Cd3Sn2SSe4 (R3m)

This crystal was modelled from Cd3Zn2SSe4 (R3m; itself made from CdSe by substitution) by replacing Zn by Sn.

We optimised the atoms and lattice with plane-wave r2SCAN in VASP, keeping the symmetry. We then ran the hybrid HSE06 (VASP) on the result. For comparison we relaxed it with PBEsol (VASP) and the machine-learned potential MACE-MPA-0.

Computing times, on virtual CPUs of a shared Intel Xeon server
Method | k-points | One run
r2SCAN (VASP) | 8×8×8 | 3.9 min on 12 CPUs
PBEsol (VASP) | 8×8×8 | 4.7 min on 2 CPUs
TASK (VASP) | 8×8×8 | 6.7 min on 6 CPUs
HSE06 (VASP) | 5×5×5 | 72 min on 16 CPUs
MACE-MPA-0 | n/a | under 1 s on 1 CPU
One run is the wall time to compute the 10-atom cell from scratch, at fixed geometry with those k-points, plus any analysis of its bands, orbitals and charges, which differs between methods.

An atom moved by 0.9 Å as the cell relaxed, so its bonds may not be those that it was built with. A machine-learned potential finds that this structure, once disturbed, distorts and gains at least 74 meV per atom. The formation energy's elemental references include the S8 molecule.

The crystal is trigonal (R3m). Its primitive cell in extended XYZ format, in Å:
10
Lattice="-4.2584 0 0 2.1292 -3.6879 0 2.1292 1.2293 19.7541" pbc="T T T"
S -2.129 -1.229 6.72
Sn 2.129 -1.229 16.163
Sn 0 0 11.562
Se 2.129 -1.229 19.327
Se 0 0 14.712
Se 0 -2.459 10.138
Se 0 0 3.22
Cd 0 0 0.501
Cd 0 -2.459 7.387
Cd -2.129 -1.229 4.101

Sn has 4 Se at 2.84 to 3.16 Å.

At 0 K, MACE-MPA-0 finds a vibration that is very soft or unstable.

Property | Method and value
Band gap (eV) | r2SCAN gives 0.42, HSE06 gives 0.71, PBEsol gives 0.23
Formation energy (eV/atom) | r2SCAN gives −0.511, PBEsol gives −0.394, MACE-MPA-0 gives −0.468
Volume per atom (Å³) | r2SCAN gives 31.02, PBEsol gives 30.07, MACE-MPA-0 gives 32.00
Harmonic-mean electron mass (m_e) | r2SCAN gives 0.589
Harmonic-mean hole mass (m_e) | r2SCAN gives 0.90

In r2SCAN the gap is indirect; the valence edge is mainly Se p and Sn s.